Relaxed structures: Ba5Sr2Ca5

In Ba5Sr2Ca5, one Sr atom in 6 was replaced by K, Sc or La. All runs used one cell of 36 atoms, in which the atoms and the lattice relaxed.

Ba5Sr2Ca5 (C2/m), relaxed in r2SCAN:
{"group": "C2/m", "cell": {"a": 14.2, "b": 6.737, "c": 14.136, "beta": 109.05}, "sites": [["Ba", "2a", 0, 0, 0], ["Ba", "4i", 0.0862, 0, 0.7485], ["Ba", "4i", 0.1692, 0, 0.4968], ["Ca", "2d", 0, 0.5, 0.5], ["Ca", "4i", 0.1755, 0.5, 0.9956], ["Ca", "4i", 0.2445, 0.5, 0.7499], ["Sr", "4i", 0.0837, 0.5, 0.2418]]}

Ba5Sr2Ca5 (C2/m), relaxed in PBEsol:
{"group": "C2/m", "cell": {"a": 13.854, "b": 6.515, "c": 13.752, "beta": 109.34}, "sites": [["Ba", "2a", 0, 0, 0], ["Ba", "4i", 0.0875, 0, 0.7517], ["Ba", "4i", 0.166, 0, 0.4975], ["Ca", "2d", 0, 0.5, 0.5], ["Ca", "4i", 0.1739, 0.5, 0.9943], ["Ca", "4i", 0.2459, 0.5, 0.7486], ["Sr", "4i", 0.0845, 0.5, 0.2433]]}

Ba5Sr2Ca5 (C2/m), relaxed in HSE06:
{"group": "C2/m", "cell": {"a": 14.292, "b": 6.8, "c": 14.33, "beta": 108.92}, "sites": [["Ba", "2a", 0, 0, 0], ["Ba", "4i", 0.0888, 0, 0.7492], ["Ba", "4i", 0.168, 0, 0.4955], ["Ca", "2d", 0, 0.5, 0.5], ["Ca", "4i", 0.1756, 0.5, 0.992], ["Ca", "4i", 0.2452, 0.5, 0.7474], ["Sr", "4i", 0.0852, 0.5, 0.241]]}

K substituting for Sr in Ba5Sr2Ca5 (C2/m), 1 in 6, relaxed in r2SCAN:
36
Lattice="-7.1205 -10.1259 -0.0179 -7.1205 10.1259 -0.0179 4.6714 0 -13.3806" pbc="T T T"
Ba -2.449 -3.398 -13.365
Ba -9.56 0 -13.395
Ba -2.449 3.398 -13.365
Ca 2.151 -3.382 -13.338
Ca -5.02 0 -13.294
Ca 2.151 3.382 -13.338
Sr -2.401 -6.742 -10.164
Sr -2.358 0 -10.179
Sr -2.401 6.742 -10.164
Ca 0.036 -3.383 -10.034
Ba -4.86 -3.35 -10.034
Ca -7.132 0 -10.03
Ba 2.283 0 -10.025
Ba -4.86 3.35 -10.034
Ca 0.036 3.383 -10.034
Ba -9.483 0 -6.765
Ca -4.775 -6.747 -6.704
Ba -7.22 -3.414 -6.707
Ba -2.358 -3.354 -6.744
Ca -4.765 0 -6.743
Ba -0.065 0 -6.697
Ba -7.22 3.414 -6.707
Ba -2.358 3.354 -6.744
Ca -4.775 6.747 -6.704
Ca -9.639 -3.43 -3.377
Ba -4.721 -3.322 -3.385
Ba -11.894 0 -3.4
Ca -2.348 0 -3.377
Ba -4.721 3.322 -3.385
Ca -9.639 3.43 -3.377
Sr -7.167 -6.719 -3.255
Sr -7.167 6.719 -3.255
K -7.223 0 -3.23
Ca -11.728 -3.386 -0.086
Ca -4.538 0 -0.066
Ca -11.728 3.386 -0.086

K substituting for Sr in Ba5Sr2Ca5 (C2/m), 1 in 6, relaxed in PBEsol:
36
Lattice="-6.9375 -9.8013 -0.0043 -6.9375 9.8013 -0.0043 4.576 0 -13.016" pbc="T T T"
Ba -2.36 -3.29 -12.988
Ba -9.295 0 -13.003
Ba -2.36 3.29 -12.988
Ca 2.134 -3.271 -12.949
Ca -4.845 0 -12.906
Ca 2.134 3.271 -12.949
Sr -2.317 -6.526 -9.857
Sr -2.28 0 -9.868
Sr -2.317 6.526 -9.857
Ba -4.718 -3.241 -9.787
Ba 2.235 0 -9.788
Ba -4.718 3.241 -9.787
Ca 0.029 -3.273 -9.734
Ca -6.953 0 -9.726
Ca 0.029 3.273 -9.734
Ba -9.278 0 -6.556
Ca -4.641 -6.534 -6.506
Ba -6.972 -3.301 -6.515
Ba -2.332 -3.255 -6.543
Ca -4.632 0 -6.544
Ba -0.015 0 -6.513
Ba -6.972 3.301 -6.515
Ba -2.332 3.255 -6.543
Ca -4.641 6.534 -6.506
Ca -9.344 -3.295 -3.283
Ca -2.274 0 -3.291
Ca -9.344 3.295 -3.283
Sr -6.989 -6.506 -3.17
Ba -4.582 -3.241 -3.241
Ba -11.584 0 -3.245
Ba -4.582 3.241 -3.241
Sr -6.989 6.506 -3.17
K -7.021 0 -3.15
Ca -11.441 -3.274 -0.082
Ca -4.449 0 -0.07
Ca -11.441 3.274 -0.082

K substituting for Sr in Ba5Sr2Ca5 (C2/m), 1 in 6, relaxed in HSE06:
36
Lattice="-7.1525 -10.2302 -0.0161 -7.1525 10.2302 -0.0161 4.6963 0 -13.5912" pbc="T T T"
Ba -2.452 -3.437 -13.567
Ba -9.606 0 -13.609
Ba -2.452 3.437 -13.567
Ca 2.142 -3.419 -13.488
Ca 2.142 3.419 -13.488
Ca -5.058 0 -13.449
Sr -2.339 0 -10.354
Sr -2.383 -6.811 -10.331
Sr -2.383 6.811 -10.331
Ba -4.909 -3.384 -10.203
Ca -7.187 0 -10.154
Ba 2.26 0 -10.21
Ba -4.909 3.384 -10.203
Ca 0.016 -3.422 -10.145
Ca 0.016 3.422 -10.145
Ba -2.378 -3.39 -6.866
Ba -9.544 0 -6.887
Ca -4.786 0 -6.855
Ba -2.378 3.39 -6.866
Ca -4.795 -6.816 -6.807
Ba -7.237 -3.447 -6.789
Ba -0.05 0 -6.793
Ba -7.237 3.447 -6.789
Ca -4.795 6.816 -6.807
Ca -9.656 -3.454 -3.463
Ca -2.335 0 -3.478
Ca -9.656 3.454 -3.463
Ba -4.702 -3.366 -3.417
Ba -11.922 0 -3.432
Ba -4.702 3.366 -3.417
Sr -7.224 -6.786 -3.292
K -7.276 0 -3.267
Sr -7.224 6.786 -3.292
Ca -11.761 -3.416 -0.135
Ca -4.544 0 -0.13
Ca -11.761 3.416 -0.135

Sc substituting for Sr in Ba5Sr2Ca5 (C2/m), 1 in 6, relaxed in r2SCAN:
36
Lattice="-7.0502 -10.0049 -0.0186 -7.0502 10.0049 -0.0186 4.6239 0 -13.1944" pbc="T T T"
Ba -2.453 -3.386 -13.188
Ba -2.453 3.386 -13.188
Ca 2.078 -3.269 -13.137
Ca 2.078 3.269 -13.137
Ca -6.884 0 -10.051
Sr -2.349 -6.733 -10.012
Sr -2.432 0 -9.983
Ba 2.153 0 -9.959
Sr -2.349 6.733 -10.012
Ba -4.759 -3.403 -9.861
Ca -0.031 -3.36 -9.882
Ba -4.759 3.403 -9.861
Ca -0.031 3.36 -9.882
Ca -4.736 -6.694 -6.609
Ba -2.343 -3.365 -6.588
Ba -7.117 -3.319 -6.584
Ba -9.255 0 -6.583
Ba -7.117 3.319 -6.584
Ba -2.343 3.365 -6.588
Ca -4.736 6.694 -6.609
Ba -0.11 0 -6.518
Ca -4.83 0 -6.434
Ba -11.654 0 -3.389
Ca -9.367 -3.187 -3.312
Ba -4.824 -3.198 -3.309
Sc -7.132 0 -3.33
Ca -2.506 0 -3.262
Ca -9.367 3.187 -3.312
Ba -4.824 3.198 -3.309
Sr -7.1 -6.692 -3.18
Sr -7.1 6.692 -3.18
Ca -9.268 0 -0.267
Ca -4.867 0 -0.274
Ca -11.544 -3.3 -0.061
Ba -14.061 0 -0.092
Ca -11.544 3.3 -0.061

Sc substituting for Sr in Ba5Sr2Ca5 (C2/m), 1 in 6, relaxed in PBEsol:
36
Lattice="-6.8801 -9.6852 -0.0049 -6.8801 9.6852 -0.0049 4.537 0 -12.8425" pbc="T T T"
Ba -2.371 -3.286 -12.83
Ca 2.069 -3.156 -12.767
Ca 2.069 3.156 -12.767
Ba -2.371 3.286 -12.83
Sr -2.263 -6.522 -9.722
Ca -6.717 0 -9.72
Sr -2.356 0 -9.683
Ba 2.117 0 -9.722
Sr -2.263 6.522 -9.722
Ba -4.633 -3.302 -9.625
Ca -0.044 -3.247 -9.599
Ca -0.044 3.247 -9.599
Ba -4.633 3.302 -9.625
Ca -4.607 -6.48 -6.427
Ba -6.897 -3.22 -6.398
Ba -2.32 -3.246 -6.404
Ba -9.067 0 -6.387
Ba -6.897 3.22 -6.398
Ba -2.32 3.246 -6.404
Ca -4.607 6.48 -6.427
Ba -0.045 0 -6.347
Ca -4.709 0 -6.239
Ca -9.119 -3.105 -3.228
Ba -4.688 -3.1 -3.178
Ba -11.358 0 -3.233
Sc -6.976 0 -3.229
Ca -2.399 0 -3.179
Ca -9.119 3.105 -3.228
Ba -4.688 3.1 -3.178
Sr -6.922 -6.483 -3.102
Sr -6.922 6.483 -3.102
Ca -4.752 0 -0.258
Ca -9.052 0 -0.196
Ca -11.275 -3.201 -0.061
Ca -11.275 3.201 -0.061
Ba -13.711 0 -0.049

Sc substituting for Sr in Ba5Sr2Ca5 (C2/m), 1 in 6, relaxed in HSE06:
36
Lattice="-7.1029 -10.0944 -0.0135 -7.1029 10.0944 -0.0135 4.6685 0 -13.3759" pbc="T T T"
Ba -2.47 -3.478 -13.334
Ba -2.47 3.478 -13.334
Ca 2.047 -3.261 -13.247
Ca 2.047 3.261 -13.247
Sr -2.322 -6.827 -10.164
Ca -6.871 0 -10.184
Sr -2.322 6.827 -10.164
Sr -2.455 0 -10.131
Ba 2.109 0 -10.121
Ba -4.8 -3.479 -9.991
Ba -4.8 3.479 -9.991
Ca -0.078 -3.386 -9.95
Ca -0.078 3.386 -9.95
Ca -4.758 -6.778 -6.691
Ba -7.144 -3.376 -6.666
Ba -2.388 -3.396 -6.657
Ba -9.284 0 -6.709
Ba -7.144 3.376 -6.666
Ba -2.388 3.396 -6.657
Ca -4.758 6.778 -6.691
Ba -0.12 0 -6.597
Ca -4.881 0 -6.483
Ba -11.711 0 -3.459
Ca -9.362 -3.172 -3.38
Sc -7.178 0 -3.437
Ca -9.362 3.172 -3.38
Ba -4.868 -3.202 -3.323
Ca -2.521 0 -3.316
Ba -4.868 3.202 -3.323
Sr -7.189 -6.756 -3.183
Sr -7.189 6.756 -3.183
Ca -4.977 0 -0.365
Ca -9.27 0 -0.314
Ca -11.571 -3.31 -0.101
Ba -14.143 0 -0.085
Ca -11.571 3.31 -0.101

La substituting for Sr in Ba5Sr2Ca5 (C2/m), 1 in 6, relaxed in r2SCAN:
36
Lattice="-7.0517 -10.06 -0.0097 -7.0517 10.06 -0.0097 4.6412 0 -13.2953" pbc="T T T"
Ba -2.414 -3.361 -13.303
Ba -2.414 3.361 -13.303
Ca 2.123 -3.337 -13.228
Ca 2.123 3.337 -13.228
Sr -2.341 -6.728 -10.083
Ca -6.955 0 -10.077
Sr -2.393 0 -10.072
Sr -2.341 6.728 -10.083
Ba -4.779 -3.396 -9.957
Ca 0.01 -3.345 -9.959
Ba 2.255 0 -9.956
Ca 0.01 3.345 -9.959
Ba -4.779 3.396 -9.957
Ca -4.72 -6.727 -6.652
Ba -2.353 -3.348 -6.675
Ba -2.353 3.348 -6.675
Ca -4.72 6.727 -6.652
Ba -7.125 -3.368 -6.605
Ba -9.271 0 -6.621
Ca -4.781 0 -6.611
Ba -0.092 0 -6.591
Ba -7.125 3.368 -6.605
Ba -11.678 0 -3.374
Ca -9.436 -3.287 -3.32
Ba -4.744 -3.293 -3.332
La -7.04 0 -3.308
Ca -2.542 0 -3.326
Ca -9.436 3.287 -3.32
Ba -4.744 3.293 -3.332
Sr -7.123 -6.721 -3.218
Sr -7.123 6.721 -3.218
Ca -11.592 -3.321 -0.067
Ca -9.403 0 -0.108
Ca -4.688 0 -0.125
Ca -11.592 3.321 -0.067
Ba -0.011 0 -0.04

La substituting for Sr in Ba5Sr2Ca5 (C2/m), 1 in 6, relaxed in PBEsol:
36
Lattice="-6.8827 -9.732 -0.0005 -6.8827 9.732 -0.0005 4.5469 0 -12.919" pbc="T T T"
Ca 2.113 -3.226 -12.839
Ca 2.113 3.226 -12.839
Sr -2.266 -6.509 -9.772
Sr -2.266 6.509 -9.772
Ba -4.66 -3.284 -9.701
Ca -0.004 -3.237 -9.665
Ca -6.804 0 -9.739
Sr -2.32 0 -9.749
Ba 2.202 0 -9.723
Ca -0.004 3.237 -9.665
Ba -4.66 3.284 -9.701
Ca -4.604 -6.498 -6.46
Ba -2.323 -3.243 -6.477
Ba -2.323 3.243 -6.477
Ca -4.604 6.498 -6.46
Ba -6.904 -3.237 -6.406
Ba -9.117 0 -6.442
Ca -4.66 0 -6.399
Ba -0.029 0 -6.404
Ba -6.904 3.237 -6.406
Ca -9.183 -3.197 -3.237
Ba -4.608 -3.198 -3.193
Ba -11.351 0 -3.221
La -6.91 0 -3.198
Ca -2.452 0 -3.242
Ca -9.183 3.197 -3.237
Ba -4.608 3.198 -3.193
Sr -6.944 -6.514 -3.138
Sr -6.944 6.514 -3.138
Ca -11.328 -3.225 -0.069
Ca -4.582 0 -0.128
Ca -11.328 3.225 -0.069
Ba -6.894 -3.242 -0.01
Ca -9.185 0 -0.039
Ba 0.001 0 -0.04
Ba -6.894 3.242 -0.01

La substituting for Sr in Ba5Sr2Ca5 (C2/m), 1 in 6, relaxed in HSE06:
36
Lattice="-7.0651 -10.1768 -0.0071 -7.0651 10.1768 -0.0071 4.6553 0 -13.5234" pbc="T T T"
Ca 2.104 -3.371 -13.399
Ca 2.104 3.371 -13.399
Sr -2.311 -6.808 -10.269
Sr -2.311 6.808 -10.269
Ca -6.962 0 -10.221
Sr -2.392 0 -10.242
Ba -4.816 -3.449 -10.146
Ca -0.017 -3.372 -10.088
Ba 2.23 0 -10.123
Ba -4.816 3.449 -10.146
Ca -0.017 3.372 -10.088
Ca -4.721 -6.815 -6.763
Ba -2.38 -3.383 -6.802
Ba -9.276 0 -6.75
Ba -2.38 3.383 -6.802
Ca -4.721 6.815 -6.763
Ba -7.118 -3.421 -6.696
Ca -4.805 0 -6.705
Ba -0.089 0 -6.677
Ba -7.118 3.421 -6.696
Ca -9.408 -3.304 -3.405
Ba -4.72 -3.349 -3.37
Ba -11.665 0 -3.425
La -7.049 0 -3.36
Ca -2.562 0 -3.414
Ca -9.408 3.304 -3.405
Ba -4.72 3.349 -3.37
Sr -7.168 -6.806 -3.26
Sr -7.168 6.806 -3.26
Ca -4.704 0 -0.166
Ca -11.589 -3.352 -0.121
Ca -9.409 0 -0.085
Ca -11.589 3.352 -0.121
Ba -7.069 -3.413 -0.007
Ba -0.015 0 -0.04
Ba -7.069 3.413 -0.007
